Relaxed structures: TaNbO5

Biaxial strain was applied to TaNbO5 in the (001) plane. Positive strain is tensile. Indices refer to the conventional cell of the ordered crystal (Pm). The atoms and the rest of the lattice relaxed, so that the only stress is the imposed one.

TaNbO5 (Pm), -1.2% biaxial strain in the (001) plane, relaxed in PBEsol:
{"group": "Pm", "cell": {"a": 3.792, "b": 3.806, "c": 6.829, "beta": 106.03}, "sites": [["Nb", "1a", 0.6276, 0, 0.7832], ["O", "1a", 0.1898, 0, 0.8743], ["O", "1a", 0.4539, 0, 0.4991], ["O", "1a", 0.8149, 0, 0.1267], ["O", "1b", 0.3881, 0.5, 0.2144], ["O", "1b", 0.6834, 0.5, 0.7976], ["Ta", "1a", 0.3424, 0, 0.2046]]}

TaNbO5 (Pm), +1.2% biaxial strain in the (001) plane, relaxed in PBEsol:
{"group": "Pm", "cell": {"a": 3.884, "b": 3.898, "c": 6.744, "beta": 106.66}, "sites": [["Nb", "1a", 0.6441, 0, 0.7896], ["O", "1a", 0.1854, 0, 0.8695], ["O", "1a", 0.4986, 0, 0.5001], ["O", "1a", 0.8166, 0, 0.1337], ["O", "1b", 0.3512, 0.5, 0.2029], ["O", "1b", 0.6537, 0.5, 0.8024], ["Ta", "1a", 0.3503, 0, 0.2018]]}

TaNbO5 (Pm), +2.4% biaxial strain in the (001) plane, relaxed in PBEsol:
{"group": "Pm", "cell": {"a": 3.931, "b": 3.945, "c": 6.708, "beta": 106.99}, "sites": [["Nb", "1a", 0.6461, 0, 0.7921], ["O", "1a", 0.1844, 0, 0.8682], ["O", "1a", 0.5, 0, 0.5004], ["O", "1a", 0.8177, 0, 0.1357], ["O", "1b", 0.3501, 0.5, 0.2009], ["O", "1b", 0.6517, 0.5, 0.8022], ["Ta", "1a", 0.35, 0, 0.2004]]}

TaNbO5 (Pm), +2.4% biaxial strain in the (001) plane, other dimensions held, relaxed in PBEsol:
{"group": "Pm", "cell": {"a": 3.93, "b": 3.945, "c": 6.784, "beta": 106.31}, "sites": [["Nb", "1a", 0.6439, 0, 0.7896], ["O", "1a", 0.1886, 0, 0.871], ["O", "1a", 0.4976, 0, 0.5005], ["O", "1a", 0.8153, 0, 0.134], ["O", "1b", 0.3481, 0.5, 0.2032], ["O", "1b", 0.6578, 0.5, 0.8002], ["Ta", "1a", 0.3487, 0, 0.2015]]}
